Relaxed structures: Hf2Zr5NbN8

One point defect at a time was put into Hf2Zr5NbN8: N vacancy (next to 2 Hf and 4 Zr); Nb-on-Zr antisite (site 2 of 2); Zr-on-Hf antisite. The perfect cell has 32 atoms. Its lattice was held, and the atoms relaxed.

Hf2Zr5NbN8 (P2/m), relaxed in r2SCAN:
{"group": "P2/m", "cell": {"a": 6.448, "b": 4.536, "c": 7.209, "beta": 116.57}, "sites": [["Hf", "2n", 0.2446, 0.5, 0.4896], ["N", "1a", 0, 0, 0], ["N", "1d", 0.5, 0, 0], ["N", "2m", 0.2516, 0, 0.5027], ["N", "2n", 0.1255, 0.5, 0.741], ["N", "2n", 0.3844, 0.5, 0.2592], ["Nb", "1b", 0, 0.5, 0], ["Zr", "1e", 0.5, 0.5, 0], ["Zr", "2m", 0.1237, 0, 0.7547], ["Zr", "2m", 0.3692, 0, 0.245]]}

Hf2Zr5NbN8 (P2/m), relaxed in PBEsol:
{"group": "P2/m", "cell": {"a": 6.4, "b": 4.505, "c": 7.158, "beta": 116.55}, "sites": [["Hf", "2n", 0.2465, 0.5, 0.4928], ["N", "1a", 0, 0, 0], ["N", "1d", 0.5, 0, 0], ["N", "2m", 0.2511, 0, 0.5025], ["N", "2n", 0.124, 0.5, 0.7438], ["N", "2n", 0.3804, 0.5, 0.256], ["Nb", "1b", 0, 0.5, 0], ["Zr", "1e", 0.5, 0.5, 0], ["Zr", "2m", 0.1242, 0, 0.7536], ["Zr", "2m", 0.3702, 0, 0.2465]]}

A neutral N vacancy (next to 2 Hf and 4 Zr) in Hf2Zr5NbN8 (P2/m), 32-atom cell, relaxed in r2SCAN:
31
Lattice="3.2241 -6.448 0 6.4482 0 4.5364 -6.4482 0 4.5364" pbc="T T T"
Hf 0 -3.181 2.22
Nb 3.231 -6.39 2.259
N 1.569 -4.784 2.264
N 4.881 -4.775 2.273
Hf 3.225 -3.292 2.268
N -1.626 -1.653 2.262
N 1.626 -1.664 2.262
Zr 3.218 -0.01 2.262
N 0.009 -6.43 4.536
N 6.444 -6.433 4.536
Zr -1.678 -4.903 4.536
Zr 1.685 -4.906 4.536
Zr 4.796 -4.874 4.536
Zr 8.093 -4.861 4.536
N -3.237 -3.22 4.536
N 3.237 -3.211 4.536
N 6.449 -3.218 4.536
Zr -4.82 -1.581 4.536
Zr -1.63 -1.572 4.536
Zr 1.615 -1.578 4.536
Zr 4.826 -1.592 4.536
N 0 -0.025 4.536
N 6.442 -0.031 4.536
Nb 3.231 -6.39 6.814
N 1.569 -4.784 6.809
N 4.881 -4.775 6.8
Hf 3.225 -3.292 6.805
N -1.626 -1.653 6.811
N 1.626 -1.664 6.811
Zr 3.218 -0.01 6.811
Hf 0 -3.181 6.853

A neutral N vacancy (next to 2 Hf and 4 Zr) in Hf2Zr5NbN8 (P2/m), 32-atom cell, relaxed in PBEsol:
31
Lattice="3.1998 -6.4028 0 6.3997 0 4.5047 -6.3997 0 4.5047" pbc="T T T"
Hf 0 -3.174 2.193
Nb 3.204 -6.375 2.253
N 1.583 -4.767 2.252
N 4.817 -4.761 2.255
Hf 3.2 -3.237 2.251
N -1.596 -1.63 2.252
N 1.596 -1.637 2.251
Zr -3.203 -0.007 2.258
N 0.008 -6.385 4.505
N 6.394 -6.389 4.505
Zr -1.66 -4.865 4.505
Zr 1.669 -4.866 4.505
Zr 4.764 -4.828 4.505
Zr 8.023 -4.822 4.505
N -3.204 -3.202 4.505
N 3.204 -3.189 4.505
N 6.4 -3.2 4.505
Zr -4.784 -1.577 4.505
Zr -1.63 -1.556 4.505
Zr 1.617 -1.557 4.505
Zr 4.794 -1.582 4.505
N -0.001 -0.02 4.505
N 6.398 -0.018 4.505
Nb 3.204 -6.375 6.757
N 1.583 -4.767 6.758
N 4.817 -4.761 6.755
Hf 0 -3.174 6.816
Hf 3.2 -3.237 6.758
N -1.596 -1.63 6.758
N 1.596 -1.637 6.758
Zr -3.203 -0.007 6.751

A neutral Nb-on-Zr antisite (site 2 of 2) in Hf2Zr5NbN8 (P2/m), 32-atom cell, relaxed in r2SCAN:
{"group": "C2/m", "cell": {"a": 12.896, "b": 9.073, "c": 7.209, "beta": 116.57}, "sites": [["Hf", "4i", 0.1263, 0.5, 0.5069], ["Hf", "4i", 0.1267, 0, 0.5057], ["N", "4e", 0.25, 0.25, 0], ["N", "4g", 0, 0.251, 0], ["N", "4i", 0.0584, 0.5, 0.7412], ["N", "4i", 0.0587, 0, 0.7407], ["N", "4i", 0.1877, 0, 0.2611], ["N", "4i", 0.1888, 0.5, 0.2576], ["N", "8j", 0.1249, 0.2496, 0.4992], ["Nb", "2a", 0, 0, 0], ["Nb", "4i", 0.249, 0, 0.0034], ["Zr", "2b", 0, 0.5, 0], ["Zr", "8j", 0.0651, 0.2481, 0.7565], ["Zr", "8j", 0.1866, 0.2477, 0.2433]]}

A neutral Nb-on-Zr antisite (site 2 of 2) in Hf2Zr5NbN8 (P2/m), 32-atom cell, relaxed in PBEsol:
{"group": "C2/m", "cell": {"a": 12.799, "b": 9.009, "c": 7.158, "beta": 116.55}, "sites": [["Hf", "4i", 0.126, 0, 0.5038], ["Hf", "4i", 0.1261, 0.5, 0.5046], ["N", "4e", 0.25, 0.25, 0], ["N", "4g", 0, 0.2499, 0], ["N", "4i", 0.0602, 0, 0.7451], ["N", "4i", 0.0603, 0.5, 0.7439], ["N", "4i", 0.1874, 0, 0.256], ["N", "4i", 0.1891, 0.5, 0.2553], ["N", "8j", 0.1249, 0.2497, 0.4992], ["Nb", "2a", 0, 0, 0], ["Nb", "4i", 0.249, 0, 0.001], ["Zr", "2b", 0, 0.5, 0], ["Zr", "8j", 0.0644, 0.2483, 0.7546], ["Zr", "8j", 0.1868, 0.2484, 0.2453]]}

A neutral Zr-on-Hf antisite in Hf2Zr5NbN8 (P2/m), 32-atom cell, relaxed in r2SCAN:
32
Lattice="3.2241 -6.448 0 6.4482 0 4.5364 -6.4482 0 4.5364" pbc="T T T"
Nb 3.216 -6.355 2.268
N 1.525 -4.796 2.268
N 4.923 -4.81 2.268
Zr 3.227 -3.314 2.268
Hf 0.005 -3.176 2.268
N -1.621 -1.651 2.268
N 1.595 -1.627 2.268
N 0 -6.439 4.536
N 6.448 -6.439 4.537
Zr 1.646 -4.868 4.526
Zr 4.801 -4.867 4.521
Zr 8.094 -4.868 4.547
N -3.224 -3.205 4.5
N 0.001 -3.242 4.535
N 6.449 -3.242 4.538
Zr -4.847 -1.589 4.537
Zr -1.599 -1.589 4.545
Zr 1.601 -1.589 4.536
Zr 4.849 -1.589 4.528
N -0.001 -0.026 4.529
N 6.447 -0.026 4.543
Zr -1.647 -4.867 4.552
N 3.224 -3.205 4.572
Nb 3.237 -6.424 6.805
N 1.583 -4.781 6.805
N 4.868 -4.767 6.805
Hf 3.219 -3.294 6.805
Hf -0.007 -3.168 6.805
N 1.632 -1.678 6.805
N -1.608 -1.65 6.805
Zr -3.205 -0.018 6.805
Zr 3.203 -0.009 6.805

A neutral Zr-on-Hf antisite in Hf2Zr5NbN8 (P2/m), 32-atom cell, relaxed in PBEsol:
32
Lattice="3.1998 -6.4028 0 6.3997 0 4.5047 -6.3997 0 4.5047" pbc="T T T"
Nb 3.196 -6.364 2.252
N 1.553 -4.778 2.252
N 4.848 -4.786 2.252
Zr 3.202 -3.255 2.252
Hf 0.003 -3.162 2.252
N -1.605 -1.632 2.252
N 1.584 -1.612 2.252
N 0 -6.398 4.505
N 6.399 -6.398 4.504
Zr -1.626 -4.823 4.513
Zr 1.623 -4.825 4.499
Zr 4.774 -4.823 4.497
Zr 8.022 -4.825 4.511
N -3.201 -3.186 4.477
N 0.001 -3.219 4.504
N 3.199 -3.186 4.532
N 6.401 -3.219 4.505
Zr -4.811 -1.582 4.507
Zr -1.586 -1.582 4.508
Zr 1.589 -1.582 4.502
Zr 4.814 -1.582 4.502
N 0 -0.01 4.503
N 6.4 -0.01 4.507
Nb 3.203 -6.388 6.757
N 1.585 -4.764 6.757
N 4.817 -4.759 6.757
Hf -0.004 -3.16 6.757
Hf 3.198 -3.249 6.757
N -1.588 -1.624 6.757
N 1.606 -1.644 6.757
Zr -3.189 -0.012 6.757
Zr 3.191 -0.007 6.757
